Trigonal CsLiNb2O6 from first principles

This crystal was derived from KLiNb2O6 (R3; itself made from LiNbO3 by substitution) by replacing K by Cs.

VASP relaxed the cell in PBE, with PBE PAW potentials (Li_sv, O, Nb_sv, Cs_sv), a 520 eV cutoff, Gaussian smearing of 0.02 eV. That geometry also served for the hybrid HSE06@PBE (GPAW). A copy was also relaxed with the machine-learned potential MACE-MPA-0+D3(BJ).

Computing times, on virtual CPUs of a shared server
Method | k-points | One run
PBE (VASP) | 6×6×6 | not given
r2SCAN (VASP) | 6×6×6 | not given
HSE06@PBE (GPAW) | 3×3×3 | 3.3 min on 4 CPUs
MACE-MPA-0+D3(BJ) | n/a | under 1 s on 1 CPU
One run is the wall time to compute the 10-atom cell from scratch, at fixed geometry with those k-points, plus any analysis of its bands, orbitals and charges, which differs between methods.

The HSE06@PBE k-mesh misses a band edge, which was reached by a step of 0.24 eV along the PBE bands. A review of the runs doubts the volume per atom, band gap and formation energy from LDA (SIESTA), as this method may have relaxed the cell to another structure than the given one.

The crystal is trigonal (R3). Its primitive cell in POSCAR format:
CsLiNb2O6
1.0
-5.3723 0.0001 -0.0009
2.6861 -4.6526 0.0007
2.685 1.5513 7.0772
Li O Cs Nb
1 6 1 2
Direct
0.8894 0.4447 0.3341
0.8744 0.0742 0.3121
0.2378 0.8002 0.3121
0.5119 0.4377 0.3121
0.0859 0.9297 0.6207
0.691 0.1562 0.6207
0.4645 0.5347 0.6207
0.2868 0.6434 0.9302
0.6687 0.8344 0.5031
0.2896 0.1448 0.4344

Cs has 6 O at 3.02 to 3.20 Å; Li has 3 O at 1.96 Å; Nb has 6 O at 1.88 to 2.18 Å.

At 0 K, MACE-MPA-0+D3(BJ) finds no imaginary vibration in a supercell of 80 atoms.

Method | Band gap (eV) | Formation energy (eV/atom) | Volume per atom (Å³) | Bulk modulus (GPa)
PBE | 3.96 | −2.570 | 17.69 | n/a
HSE06@PBE | 5.91 | n/a | n/a | n/a
MACE-MPA-0+D3(BJ) | n/a | −2.583 | 17.64 | 49

In PBE the gap is nearly direct; the valence edge is mainly O p; the conduction edge is mainly Nb d. Local-orbital LDA in the program SIESTA disagrees on the volume per atom, giving 16.32 Å³.